Relaxed structures: Cu2AlBSe4

In Cu2AlBSe4, every B atom was replaced by In or Tl. Each began in the structure of Cu2AlBSe4, and the atoms and the lattice relaxed within its symmetry.

Cu2AlBSe4 (I-4), relaxed in r2SCAN:
{"group": "I-4", "cell": {"a": 5.424, "c": 10.444}, "sites": [["Al", "2b", 0, 0, 0.5], ["B", "2c", 0, 0.5, 0.25], ["Cu", "2a", 0, 0, 0], ["Cu", "2d", 0, 0.5, 0.75], ["Se", "8g", 0.222, 0.2754, 0.1354]]}

Cu2AlInSe4 (I-4), relaxed in r2SCAN:
{"group": "I-4", "cell": {"a": 5.697, "c": 11.363}, "sites": [["Al", "2b", 0, 0, 0.5], ["Cu", "2a", 0, 0, 0], ["Cu", "2d", 0, 0.5, 0.75], ["In", "2c", 0, 0.5, 0.25], ["Se", "8g", 0.2337, 0.2632, 0.6181]]}

Cu2AlTlSe4 (I-4), relaxed in PBEsol:
{"group": "I-4", "cell": {"a": 5.692, "c": 11.427}, "sites": [["Al", "2b", 0, 0, 0.5], ["Cu", "2a", 0, 0, 0], ["Cu", "2d", 0, 0.5, 0.75], ["Se", "8g", 0.2247, 0.7278, 0.8846], ["Tl", "2c", 0, 0.5, 0.25]]}
